Relaxed structures: HfZr2TaSi4

Hydrostatic pressure was applied to HfZr2TaSi4. The atoms and the lattice relaxed at each pressure.

HfZr2TaSi4 (Pmmm), at 1.5 GPa, relaxed in PBEsol (VASP):
{"group": "Pmmm", "cell": {"a": 3.776, "b": 4.65, "c": 7.589}, "sites": [["Hf", "1d", 0.5, 0, 0.5], ["Si", "2q", 0, 0, 0.2547], ["Si", "2t", 0.5, 0.5, 0.2573], ["Ta", "1g", 0, 0.5, 0.5], ["Zr", "1b", 0.5, 0, 0], ["Zr", "1e", 0, 0.5, 0]]}

HfZr2TaSi4 (Pmmm), at 3 GPa, relaxed in PBEsol (VASP):
{"group": "Pmmm", "cell": {"a": 3.765, "b": 4.618, "c": 7.582}, "sites": [["Hf", "1d", 0.5, 0, 0.5], ["Si", "2q", 0, 0, 0.2548], ["Si", "2t", 0.5, 0.5, 0.2571], ["Ta", "1g", 0, 0.5, 0.5], ["Zr", "1b", 0.5, 0, 0], ["Zr", "1e", 0, 0.5, 0]]}

HfZr2TaSi4 (Pmmm), at 4.5 GPa, relaxed in PBEsol (VASP):
{"group": "Pmmm", "cell": {"a": 3.754, "b": 4.589, "c": 7.574}, "sites": [["Hf", "1d", 0.5, 0, 0.5], ["Si", "2q", 0, 0, 0.2548], ["Si", "2t", 0.5, 0.5, 0.257], ["Ta", "1g", 0, 0.5, 0.5], ["Zr", "1b", 0.5, 0, 0], ["Zr", "1e", 0, 0.5, 0]]}
